Crystal record: In2Al5PAs6 (Cm)

The starting structure is that of AlAs (F-43m), with 1/7 of the As replaced by P and 2/7 of the Al replaced by In in one ordered arrangement.

Method
We optimised the atoms and lattice with plane-wave r2SCAN in VASP, keeping the symmetry. We then ran the hybrid HSE06@PBE (GPAW) on the result.

Computing times, on virtual CPUs of a shared server
Method | k-points | One run
r2SCAN (VASP) | 7×7×2 | not given
r2SCAN (GPAW) | 7×7×2 | 11 min on 8 CPUs
r2SCAN+D3(BJ) (VASP) | 7×7×2 | not given
HSE06@PBE (GPAW) | 4×4×1 | 2.9 min on 4 CPUs
One run is the wall time to compute the 14-atom cell from scratch, at fixed geometry with those k-points, plus any analysis of its bands, orbitals and charges, which differs between methods.

The HSE06@PBE k-mesh misses a band edge, which was reached by a step of 0.36 eV along the r2SCAN bands. The formation energy's elemental references include orthorhombic P.

Properties
Property | Method and value
Band gap (eV) | r2SCAN gives 1.64, HSE06@PBE gives 1.92
Formation energy (eV/atom) | r2SCAN gives −0.562
Volume per atom (Å³) | r2SCAN gives 23.94

In r2SCAN the gap is indirect; the valence edge is mainly As p; the conduction edge is mainly Al p and As s. The machine-learned potential PET-OMAD-S+D3(BJ) disagrees on the formation energy, giving −0.301 eV/atom. PBE in the program VASP disagrees on the band gap, giving 1.01 eV. The tight-binding model GFN1-xTB has no result, as it failed a test of convergence.

Stability
At 0 K, the machine-learned potential PET-OMAD-S+D3(BJ) finds no imaginary vibration in a supercell of 56 atoms.

Structure
data_In2Al5PAs6
_symmetry_space_group_name_H-M 'Cm'
_symmetry_Int_Tables_number 8
_cell_length_a 13.495
_cell_length_b 4.074
_cell_length_c 12.255
_cell_angle_alpha 90
_cell_angle_beta 95.76
_cell_angle_gamma 90
loop_
_atom_site_label
_atom_site_fract_x
_atom_site_fract_y
_atom_site_fract_z
Al1 0.7166 0 0.8439
Al2 0.4316 0 0.7076
Al3 0.1452 0 0.5658
Al4 0.852 0 0.4352
Al5 0.5707 0 0.3021
P1 0.6795 0 0.4687
As1 0.5421 0 0.8785
As2 0.2541 0 0.7408
As3 0.9677 0 0.6044
As4 0.3938 0 0.3363
As5 0.0985 0 0.197
As6 0.813 0 0.0232
In1 0.0025 0 0.9992
In2 0.2828 0 0.1473